Relaxed structures: SbS2

The amount of Te in SbS2 was varied, by putting it in place of one S atom (site 1 of 4) in cells of 36, 24 and 12 atoms. In each cell the atoms and the lattice relaxed.

Te substituting for S (site 1 of 4) in SbS2 (C2/m), 4.17% Te, relaxed in HSE06+D3 (VASP):
36
Lattice="7.6104 -5.8745 0.0504 -7.6104 -5.8745 -0.0504 -1.0721 -5.8745 -10.0369" pbc="T T T"
S -1.92 -7.833 -9.463
S -1.939 -15.629 -9.314
Sb -6.338 -11.751 -9.307
S -1.939 -11.786 -9.314
Sb 1.272 -9.789 -9.257
Sb 1.208 -13.707 -9.235
S -4.616 -13.707 -8.575
S 3.015 -11.767 -8.589
S -4.595 -9.772 -8.639
S -7.822 -9.76 -6.48
S -0.206 -7.833 -6.512
S -0.212 -11.779 -6.43
Sb -1.962 -13.707 -5.811
Sb -2.039 -9.791 -5.828
Sb -2.039 -5.875 -5.828
S 2.382 -9.849 -5.58
S -5.226 -7.833 -5.601
S 2.382 -5.817 -5.58
S -3.475 -11.671 -4.561
S -3.458 -7.833 -4.555
S 4.136 -9.869 -4.511
Sb 0.894 -7.833 -4.353
Sb 0.951 -11.742 -4.279
Sb 0.951 -3.923 -4.279
S -0.868 -9.78 -3.68
S -0.868 -5.885 -3.68
S 6.738 -7.833 -3.583
Te 3.451 -7.833 -1.703
S -4.042 -5.9 -1.384
S 3.568 -3.891 -1.334
Sb -2.253 -3.983 -0.686
Sb -2.296 -7.833 -0.631
Sb 5.357 -5.808 -0.635
S 0.813 -9.772 -0.464
S 0.813 -5.893 -0.464
S 0.884 -1.958 -0.537

Te substituting for S (site 1 of 4) in SbS2 (C2/m), 4.17% Te, relaxed in rVV10 (our DFT code):
36
Lattice="7.8611 -6.0177 0.0028 -7.8611 -6.0177 -0.0028 -1.0519 -6.0177 -9.5659" pbc="T T T"
S -1.93 -8.024 -9.031
S -1.957 -16 -8.902
S -1.957 -12.083 -8.902
Sb -6.451 -12.034 -8.76
Sb 1.41 -10.031 -8.757
Sb 1.359 -14.041 -8.679
S -4.664 -14.041 -8.085
S 3.227 -12.04 -8.1
S -4.634 -10.025 -8.103
S -0.157 -8.024 -6.278
S -0.14 -12.044 -6.187
S -8.002 -10.02 -6.19
Sb -1.983 -14.041 -5.667
Sb -2.047 -10.03 -5.673
Sb -2.047 -6.017 -5.673
S 2.438 -10.059 -5.282
S 2.438 -5.988 -5.282
S -5.411 -8.024 -5.237
S -3.529 -11.991 -4.388
S 4.333 -10.074 -4.385
S -3.514 -8.024 -4.346
Sb 0.901 -8.024 -4.008
Sb 0.963 -12.028 -3.922
Sb 0.963 -4.019 -3.922
S -0.937 -10.034 -3.398
S 6.947 -8.024 -3.376
S -0.937 -6.013 -3.398
Te 3.537 -8.024 -1.726
S -4.219 -6.032 -1.425
S 3.642 -3.998 -1.422
Sb -2.432 -8.024 -0.743
Sb 5.515 -5.947 -0.735
Sb -2.346 -4.083 -0.738
S 0.877 -9.991 -0.461
S 0.877 -6.056 -0.461
S 0.931 -2.006 -0.545

Te substituting for S (site 1 of 4) in SbS2 (C2/m), 4.17% Te, relaxed in r2SCAN+D3(BJ) (our DFT code):
36
Lattice="7.6712 -5.8888 0.0658 -7.6712 -5.8888 -0.0658 -1.103 -5.8888 -9.718" pbc="T T T"
S -1.959 -7.852 -9.156
S -1.988 -15.665 -9.023
Sb -6.402 -11.777 -8.988
S -1.988 -11.816 -9.023
Sb 1.207 -13.74 -8.874
Sb 1.269 -9.815 -8.922
S -4.665 -13.74 -8.284
S 3.029 -11.788 -8.257
S -4.643 -9.804 -8.323
S -7.857 -9.798 -6.314
S -0.183 -7.852 -6.318
S -0.185 -11.794 -6.248
Sb -1.981 -13.74 -5.708
Sb -2.042 -9.811 -5.726
Sb -2.042 -5.892 -5.726
S 2.363 -9.841 -5.363
S -5.301 -7.852 -5.402
S 2.363 -5.862 -5.363
S -3.486 -11.715 -4.449
S 4.185 -9.877 -4.384
S -3.476 -7.852 -4.425
Sb 0.868 -7.852 -4.105
Sb 0.921 -11.77 -4.044
Sb 0.921 -3.933 -4.044
S -0.937 -9.819 -3.515
S -0.937 -5.884 -3.515
S 6.755 -7.852 -3.418
Te 3.475 -7.852 -1.682
S -4.084 -5.908 -1.415
S 3.588 -3.906 -1.35
Sb -2.337 -7.852 -0.698
Sb 5.399 -5.821 -0.652
Sb -2.272 -3.994 -0.718
S 0.834 -9.787 -0.471
S 0.834 -5.916 -0.471
S 0.899 -1.963 -0.548

Te substituting for S (site 1 of 4) in SbS2 (C2/m), 6.25% Te, relaxed in HSE06+D3 (VASP) (doubtful: the cells may differ in a second way, such as a distortion that only some of them made, so their differences needn't come from the stated change):
24
Lattice="-0.0583 -8.1005 -0.0377 7.6741 -1.9677 0.038 1.0911 2.0796 10.0931" pbc="T T T"
S 6.906 -3.909 0.599
Sb 2.16 -8.049 0.661
S 6.712 -8.311 0.829
Sb 2.52 -4.008 0.895
S 4.132 -5.911 1.442
S 4.144 -2.153 1.487
S 0.823 -1.837 3.531
S 0.829 -6.155 3.605
Sb 6.914 -1.867 4.206
Sb 6.506 -5.934 4.343
S 3.317 -4.175 4.396
S 3.563 -7.871 4.492
S 5.085 -4.114 5.438
S 5.299 -7.818 5.593
Sb 2.151 -6.09 5.651
Sb 1.766 -2.002 5.766
S 7.817 -5.826 6.402
S 7.852 -2.05 6.458
Te 4.534 -2.03 8.378
S 4.636 -5.942 8.746
Sb 6.278 -4.101 9.355
S 2.041 0.271 9.534
Sb 6.641 0.042 9.586
S 1.8 -4.125 9.69

Te substituting for S (site 1 of 4) in SbS2 (C2/m), 6.25% Te, relaxed in rVV10 (our DFT code):
24
Lattice="-0.0034 -8.0582 0.0012 7.884 -2.0113 0.0228 1.0795 2.0135 9.5973" pbc="T T T"
S 6.956 -4.009 0.625
S 7.015 -8.106 0.732
Sb 2.537 -8.051 0.849
Sb 2.361 -4.015 0.865
S 4.276 -6.045 1.502
S 4.281 -2.016 1.487
S 0.909 -1.957 3.324
S 0.932 -6.091 3.389
Sb 6.848 -6.038 3.934
Sb 6.991 -1.992 3.894
S 3.483 -4.075 4.299
S 3.537 0.051 4.336
S 5.433 -7.983 5.224
S 5.385 -4.094 5.18
Sb 2.082 -6.047 5.624
Sb 1.909 -2.009 5.628
S 8.004 -6.018 6.192
S 8.009 -2.027 6.213
Te 4.64 -2.039 7.876
S 4.775 -6.038 8.203
Sb 6.607 -4.09 8.911
Sb 6.614 0.057 8.891
S 1.963 -0.04 9.118
S 1.974 -4.001 9.157

Te substituting for S (site 1 of 4) in SbS2 (C2/m), 6.25% Te, relaxed in r2SCAN+D3(BJ) (our DFT code):
24
Lattice="-0.0102 -7.905 -0.0032 7.7036 -1.9663 0.0778 1.1246 1.9813 9.7391" pbc="T T T"
S 6.776 -3.95 0.712
S 6.851 -7.948 0.806
Sb 2.227 -3.919 0.805
Sb 2.48 -7.876 0.851
S 4.136 -5.946 1.501
S 4.146 -1.967 1.485
S 0.927 -1.903 3.423
S 0.935 -5.989 3.469
Sb 6.881 -1.936 4.047
Sb 6.706 -5.899 4.081
S 3.445 -4.009 4.348
S 3.528 0.063 4.407
S 5.275 -4.036 5.311
S 5.351 -7.797 5.359
Sb 2.103 -5.931 5.634
Sb 1.903 -1.975 5.677
S 7.868 -5.88 6.266
S 7.873 -1.993 6.307
Te 4.628 -1.987 8.07
S 4.759 -5.921 8.408
Sb 6.55 -3.992 9.142
Sb 6.543 0.078 9.114
S 1.979 -3.906 9.289
S 1.947 -0.06 9.254

Te substituting for S (site 1 of 4) in SbS2 (C2/m), 12.5% Te, relaxed in HSE06+D3 (VASP):
12
Lattice="0 -3.9574 0 -7.6366 1.9787 -0.0913 -1.1218 1.9787 -10.2486" pbc="T T T"
Sb -6.467 0 -9.468
S -2.015 0 -9.403
S -4.709 1.979 -8.806
S -7.853 1.979 -6.709
Sb -2.011 -1.979 -5.998
S -5.254 0 -5.8
S -3.482 0 -4.761
Sb -6.72 1.979 -4.553
S -0.878 -1.979 -3.829
Te -4.113 -1.979 -1.707
Sb -2.195 0 -0.568
S -6.854 0 -0.437

Te substituting for S (site 1 of 4) in SbS2 (C2/m), 12.5% Te, relaxed in rVV10 (our DFT code):
12
Lattice="0 -4.0574 0 -7.8984 2.0287 -0.0451 -1.1072 2.0287 -9.7657" pbc="T T T"
S -2.015 0 -8.997
Sb -6.57 0 -8.895
S -4.736 2.029 -8.281
S -8.072 2.029 -6.4
Sb -2.046 -2.029 -5.825
S -5.474 0 -5.436
S -3.566 0 -4.568
Sb -7.002 2.029 -4.133
S -0.962 -2.029 -3.528
Te -4.276 -2.029 -1.733
Sb -2.283 0 -0.655
S -7.032 0 -0.413

Te substituting for S (site 1 of 4) in SbS2 (C2/m), 12.5% Te, relaxed in r2SCAN+D3(BJ) (our DFT code):
12
Lattice="0 -3.973 0 -7.7093 1.9865 -0.0972 -1.1443 1.9865 -9.9169" pbc="T T T"
Sb -6.515 0 -9.119
S -2.043 0 -9.107
S -4.732 1.986 -8.484
S -7.907 1.986 -6.514
Sb -2.026 -1.986 -5.884
S -5.349 0 -5.58
S -3.507 0 -4.639
Sb -6.835 1.986 -4.308
S -0.949 -1.986 -3.655
Te -4.153 -1.986 -1.72
Sb -2.215 0 -0.619
S -6.892 0 -0.456
